AgNi5 (Pmmm)

This crystal was built from AgCu5 (Pmmm) by replacing Cu by Ni.

The geometry is from r2SCAN (our DFT code, 500 eV cutoff) under symmetry constraints. Single-point runs followed with optB88-vdW (VASP). Values from PBEsol (our DFT code) and the machine-learned potential MACE-MPA-0 follow a separate relaxation.

Computing times, on virtual CPUs of a shared Intel Xeon server
Method | k-points | One run
r2SCAN (our DFT code) | 14×11×5 | 1.8 min on 4 CPUs
PBEsol (our DFT code) | 14×11×5 | 2.6 min on 2 CPUs
optB88-vdW (VASP) | 14×11×5 | not given
r2SCAN (our DFT code, second run) | 14×11×5 | 1.9 min on 4 CPUs
HSEsol (our DFT code) | 11×9×4 | 4.3 min on 16 CPUs
MACE-MPA-0 | n/a | 1.1 s on 1 CPU
PBEsol+DMFT (w2dynamics) | 16×12×6 | not given
One run is the wall time to compute the 6-atom cell from scratch, at fixed geometry with those k-points, plus any analysis of its bands, orbitals and charges, which differs between methods. DMFT's k-points and times are for primitive cells, which can have fewer atoms, and one run covers its bands and all the iterations of its loop.

r2SCAN tends to overstate a metal's moments. The density of states is a broadened average over interpolated bands, and can be 20% or more from the value at the Fermi level itself. Bulk AgNi5 was computed with parallel spins. At its relaxed geometry under PBEsol, the lower of two antiparallel starts ends within 15 meV per magnetic atom, so the true order is left open.

The crystal is orthorhombic, Pmmm (No. 47), with a = 2.563 Å, b = 3.433 Å, c = 7.981 Å. Its sites are Ni 1a (0, 0, 0), 2q (0, 0, 0.301), 2t (1/2, 1/2, 0.154); Ag 1h (1/2, 1/2, 1/2).

At 0 K, r2SCAN finds no imaginary vibration at the zone centre. In r2SCAN it is unstable against its elements.

Formation energy (eV/atom): r2SCAN gives 0.156, PBEsol gives 0.138, MACE-MPA-0 gives 0.139
Spin moment per atom (μB): r2SCAN gives 0.58, PBEsol gives 0.48, optB88-vdW gives 0.45
Volume per atom (Å³): r2SCAN gives 11.70, PBEsol gives 11.47, MACE-MPA-0 gives 12.12
Bulk modulus (GPa): PBEsol gives 195, MACE-MPA-0 gives 170
Density of states at E_F (states/eV per atom): r2SCAN gives 1.14, PBEsol gives 1.58, optB88-vdW gives 1.55
Shear modulus (GPa): PBEsol gives 78, MACE-MPA-0 gives 68
Debye temperature from elasticity (K): PBEsol gives 419, MACE-MPA-0 gives 396

It has no band gap in r2SCAN, and the states at the Fermi level are mainly Ni d. The hybrid HSE06 in our DFT code has no result, as its relaxation didn't settle in 14 steps. Dynamical mean-field theory (PBEsol+DMFT in w2dynamics; U = 8.5 eV and J = 0.93 eV on Ni d) describes the paramagnet at 600 K. Such results depend on U and J. The paramagnet is a Fermi liquid. It has a mass enhancement of 2.5 and no large unscreened d moment.